Crystal record: Al4Ga3P5As2 (R3m)

Al4Ga3P5As2 was built from In4Ga3P5As2 (R3m; itself made from InP by substitution) by replacing In by Al.

Structure relaxed by PBEsol in the program VASP. Relaxed separately: the machine-learned potential PET-OMAD-S.

Computing times, on virtual CPUs of a shared server
Method | k-points | One run
PBEsol (VASP) | 9×9×9 | 2.1 min on 8 CPUs
PET-OMAD-S | n/a | under 1 s on 1 CPU
One run is the wall time to compute the 14-atom cell from scratch, at fixed geometry with those k-points, plus any analysis of its bands, orbitals and charges, which differs between methods.

The formation energy's elemental references include orthorhombic P.

Band gap (eV): PBEsol gives 0.83
Formation energy (eV/atom): PBEsol gives −0.469, PET-OMAD-S gives −0.466
Volume per atom (Å³): PBEsol gives 21.02, PET-OMAD-S gives 21.01
Bulk modulus (GPa): PET-OMAD-S gives 77

In PBEsol the gap is indirect; the valence edge is mainly As p; the conduction edge is mainly Al p and P s.

At 0 K, PET-OMAD-S finds no imaginary vibration in a supercell of 56 atoms.

data_Al4Ga3P5As2
_symmetry_space_group_name_H-M 'R3m'
_symmetry_Int_Tables_number 160
_cell_length_a 3.904
_cell_length_b 3.904
_cell_length_c 66.89
_cell_angle_alpha 90
_cell_angle_beta 90
_cell_angle_gamma 120
loop_
_atom_site_label
_atom_site_fract_x
_atom_site_fract_y
_atom_site_fract_z
P1 0 0 0.0344
P2 0 0 0.18
P3 0 0 0.8936
P4 0 0 0.6072
P5 0 0 0.3208
Ga1 0 0 0.7124
Ga2 0 0 0.4286
Ga3 0 0 0.1447
As1 0 0 0.749
As2 0 0 0.4651
Al1 0 0 0.999
Al2 0 0 0.8581
Al3 0 0 0.5718
Al4 0 0 0.2854

Al has 4 P at 2.37 to 2.38 Å.